Relaxed structures: TiS3

Biaxial strain was applied to TiS3 in the (010) plane. Positive strain is tensile. The atoms and the rest of the lattice relaxed, so that the only stress is the imposed one.

TiS3 (Cmcm), relaxed in r2SCAN+rVV10 (our DFT code):
{"group": "Cmcm", "cell": {"a": 4.991, "b": 17.747, "c": 3.406}, "sites": [["S", "4c", 0, 0.2746, 0.25], ["S", "8g", 0.2041, 0.0905, 0.25], ["Ti", "4c", 0, 0.175, 0.75]]}

TiS3 (Cmcm), relaxed in HSE06+D3(BJ) (VASP):
{"group": "Cmcm", "cell": {"a": 4.86, "b": 17.223, "c": 3.346}, "sites": [["S", "4c", 0, 0.2754, 0.75], ["S", "8g", 0.2072, 0.0877, 0.75], ["Ti", "4c", 0, 0.1733, 0.25]]}

TiS3 (Cmcm), relaxed in LDA (CP2K):
{"group": "Cmcm", "cell": {"a": 4.857, "b": 17.223, "c": 3.337}, "sites": [["S", "4c", 0, 0.2757, 0.25], ["S", "8g", 0.2098, 0.0879, 0.25], ["Ti", "4c", 0, 0.1733, 0.75]]}

TiS3 (Cmcm), -1.5% biaxial strain in the (010) plane, relaxed in r2SCAN+D3(BJ) (our DFT code):
{"group": "Cmcm", "cell": {"a": 4.899, "b": 17.783, "c": 3.349}, "sites": [["S", "4c", 0, 0.2746, 0.25], ["S", "8g", 0.2075, 0.0896, 0.25], ["Ti", "4c", 0, 0.1744, 0.75]]}

TiS3 (Cmcm), -1.5% biaxial strain in the (010) plane, relaxed in rVV10 (our DFT code):
{"group": "Cmcm", "cell": {"a": 4.964, "b": 17.934, "c": 3.393}, "sites": [["S", "4c", 0, 0.2746, 0.25], ["S", "8g", 0.208, 0.0887, 0.25], ["Ti", "4c", 0, 0.1739, 0.75]]}

TiS3 (Cmcm), -1.5% biaxial strain in the (010) plane, relaxed in r2SCAN+rVV10 (our DFT code):
{"group": "Cmcm", "cell": {"a": 4.916, "b": 17.858, "c": 3.355}, "sites": [["S", "4c", 0, 0.2746, 0.25], ["S", "8g", 0.2072, 0.0901, 0.25], ["Ti", "4c", 0, 0.1747, 0.75]]}

TiS3 (Cmcm), -1.5% biaxial strain in the (010) plane, relaxed in HSE06+D3(BJ) (VASP):
{"group": "Cmcm", "cell": {"a": 4.787, "b": 17.326, "c": 3.295}, "sites": [["S", "4c", 0, 0.2753, 0.25], ["S", "8g", 0.2103, 0.0872, 0.25], ["Ti", "4c", 0, 0.173, 0.75]]}

TiS3 (Cmcm), -1.5% biaxial strain in the (010) plane, relaxed in LDA (CP2K):
{"group": "Cmcm", "cell": {"a": 4.786, "b": 17.353, "c": 3.287}, "sites": [["S", "4c", 0, 0.2757, 0.25], ["S", "8g", 0.213, 0.0874, 0.25], ["Ti", "4c", 0, 0.1728, 0.75]]}

TiS3 (Cmcm), -0.75% biaxial strain in the (010) plane, relaxed in r2SCAN+D3(BJ) (our DFT code):
{"group": "Cmcm", "cell": {"a": 4.937, "b": 17.73, "c": 3.374}, "sites": [["S", "4c", 0, 0.2747, 0.75], ["S", "8g", 0.206, 0.0899, 0.75], ["Ti", "4c", 0, 0.1746, 0.25]]}

TiS3 (Cmcm), -0.75% biaxial strain in the (010) plane, relaxed in rVV10 (our DFT code):
{"group": "Cmcm", "cell": {"a": 5.002, "b": 17.872, "c": 3.419}, "sites": [["S", "4c", 0, 0.2746, 0.25], ["S", "8g", 0.2065, 0.0889, 0.25], ["Ti", "4c", 0, 0.174, 0.75]]}

TiS3 (Cmcm), -0.75% biaxial strain in the (010) plane, relaxed in r2SCAN+rVV10 (our DFT code):
{"group": "Cmcm", "cell": {"a": 4.953, "b": 17.802, "c": 3.38}, "sites": [["S", "4c", 0, 0.2746, 0.75], ["S", "8g", 0.2056, 0.0903, 0.75], ["Ti", "4c", 0, 0.1748, 0.25]]}

TiS3 (Cmcm), -0.75% biaxial strain in the (010) plane, relaxed in HSE06+D3(BJ) (VASP):
{"group": "Cmcm", "cell": {"a": 4.823, "b": 17.275, "c": 3.321}, "sites": [["S", "4c", 0, 0.2754, 0.25], ["S", "8g", 0.2088, 0.0874, 0.25], ["Ti", "4c", 0, 0.1732, 0.75]]}

TiS3 (Cmcm), -0.75% biaxial strain in the (010) plane, relaxed in LDA (CP2K):
{"group": "Cmcm", "cell": {"a": 4.823, "b": 17.288, "c": 3.312}, "sites": [["S", "4c", 0, 0.2757, 0.25], ["S", "8g", 0.2114, 0.0877, 0.25], ["Ti", "4c", 0, 0.173, 0.75]]}

TiS3 (Cmcm), +0.75% biaxial strain in the (010) plane, relaxed in r2SCAN+D3(BJ) (our DFT code):
{"group": "Cmcm", "cell": {"a": 5.011, "b": 17.623, "c": 3.425}, "sites": [["S", "4c", 0, 0.2747, 0.75], ["S", "8g", 0.2029, 0.0903, 0.75], ["Ti", "4c", 0, 0.1749, 0.25]]}

TiS3 (Cmcm), +0.75% biaxial strain in the (010) plane, relaxed in rVV10 (our DFT code):
{"group": "Cmcm", "cell": {"a": 5.078, "b": 17.747, "c": 3.47}, "sites": [["S", "4c", 0, 0.2747, 0.25], ["S", "8g", 0.2035, 0.0893, 0.25], ["Ti", "4c", 0, 0.1743, 0.75]]}

TiS3 (Cmcm), +0.75% biaxial strain in the (010) plane, relaxed in r2SCAN+rVV10 (our DFT code):
{"group": "Cmcm", "cell": {"a": 5.028, "b": 17.69, "c": 3.431}, "sites": [["S", "4c", 0, 0.2747, 0.25], ["S", "8g", 0.2026, 0.0907, 0.25], ["Ti", "4c", 0, 0.1751, 0.75]]}

TiS3 (Cmcm), +0.75% biaxial strain in the (010) plane, relaxed in HSE06+D3(BJ) (VASP):
{"group": "Cmcm", "cell": {"a": 4.896, "b": 17.173, "c": 3.371}, "sites": [["S", "4c", 0, 0.2755, 0.25], ["S", "8g", 0.2058, 0.0879, 0.25], ["Ti", "4c", 0, 0.1735, 0.75]]}

TiS3 (Cmcm), +0.75% biaxial strain in the (010) plane, relaxed in LDA (CP2K):
{"group": "Cmcm", "cell": {"a": 4.895, "b": 17.165, "c": 3.362}, "sites": [["S", "4c", 0, 0.2758, 0.75], ["S", "8g", 0.2081, 0.0881, 0.75], ["Ti", "4c", 0, 0.1735, 0.25]]}

TiS3 (Cmcm), +1.5% biaxial strain in the (010) plane, relaxed in r2SCAN+D3(BJ) (our DFT code):
{"group": "Cmcm", "cell": {"a": 5.049, "b": 17.569, "c": 3.451}, "sites": [["S", "4c", 0, 0.2748, 0.25], ["S", "8g", 0.2015, 0.0905, 0.25], ["Ti", "4c", 0, 0.1751, 0.75]]}

TiS3 (Cmcm), +1.5% biaxial strain in the (010) plane, relaxed in rVV10 (our DFT code):
{"group": "Cmcm", "cell": {"a": 5.116, "b": 17.685, "c": 3.496}, "sites": [["S", "4c", 0, 0.2748, 0.25], ["S", "8g", 0.202, 0.0894, 0.25], ["Ti", "4c", 0, 0.1745, 0.75]]}

TiS3 (Cmcm), +1.5% biaxial strain in the (010) plane, relaxed in r2SCAN+rVV10 (our DFT code):
{"group": "Cmcm", "cell": {"a": 5.066, "b": 17.634, "c": 3.457}, "sites": [["S", "4c", 0, 0.2747, 0.25], ["S", "8g", 0.2011, 0.0909, 0.25], ["Ti", "4c", 0, 0.1753, 0.75]]}

TiS3 (Cmcm), +1.5% biaxial strain in the (010) plane, relaxed in HSE06+D3(BJ) (VASP):
{"group": "Cmcm", "cell": {"a": 4.933, "b": 17.123, "c": 3.396}, "sites": [["S", "4c", 0, 0.2755, 0.25], ["S", "8g", 0.2043, 0.0882, 0.25], ["Ti", "4c", 0, 0.1737, 0.75]]}

TiS3 (Cmcm), +1.5% biaxial strain in the (010) plane, relaxed in LDA (CP2K):
{"group": "Cmcm", "cell": {"a": 4.932, "b": 17.106, "c": 3.387}, "sites": [["S", "4c", 0, 0.2759, 0.75], ["S", "8g", 0.2066, 0.0883, 0.75], ["Ti", "4c", 0, 0.1736, 0.25]]}

TiS3 (Cmcm), +1.5% biaxial strain in the (010) plane, other dimensions held, relaxed in r2SCAN+D3(BJ) (our DFT code):
{"group": "Cmcm", "cell": {"a": 5.049, "b": 17.676, "c": 3.451}, "sites": [["S", "4c", 0, 0.2746, 0.25], ["S", "8g", 0.2014, 0.0913, 0.25], ["Ti", "4c", 0, 0.1754, 0.75]]}

TiS3 (Cmcm), +1.5% biaxial strain in the (010) plane, other dimensions held, relaxed in rVV10 (our DFT code):
{"group": "Cmcm", "cell": {"a": 5.116, "b": 17.809, "c": 3.496}, "sites": [["S", "4c", 0, 0.2746, 0.25], ["S", "8g", 0.202, 0.0903, 0.25], ["Ti", "4c", 0, 0.1748, 0.75]]}

TiS3 (Cmcm), +1.5% biaxial strain in the (010) plane, other dimensions held, relaxed in r2SCAN+rVV10 (our DFT code):
{"group": "Cmcm", "cell": {"a": 5.066, "b": 17.747, "c": 3.457}, "sites": [["S", "4c", 0, 0.2745, 0.25], ["S", "8g", 0.2011, 0.0917, 0.25], ["Ti", "4c", 0, 0.1756, 0.75]]}

TiS3 (Cmcm), +1.5% biaxial strain in the (010) plane, other dimensions held, relaxed in HSE06+D3(BJ) (VASP):
{"group": "Cmcm", "cell": {"a": 4.933, "b": 17.224, "c": 3.396}, "sites": [["S", "4c", 0, 0.2753, 0.25], ["S", "8g", 0.2043, 0.0888, 0.25], ["Ti", "4c", 0, 0.174, 0.75]]}

TiS3 (Cmcm), +1.5% biaxial strain in the (010) plane, other dimensions held, relaxed in LDA (CP2K):
{"group": "Cmcm", "cell": {"a": 4.932, "b": 17.221, "c": 3.387}, "sites": [["S", "4c", 0, 0.2756, 0.75], ["S", "8g", 0.2065, 0.0891, 0.75], ["Ti", "4c", 0, 0.174, 0.25]]}
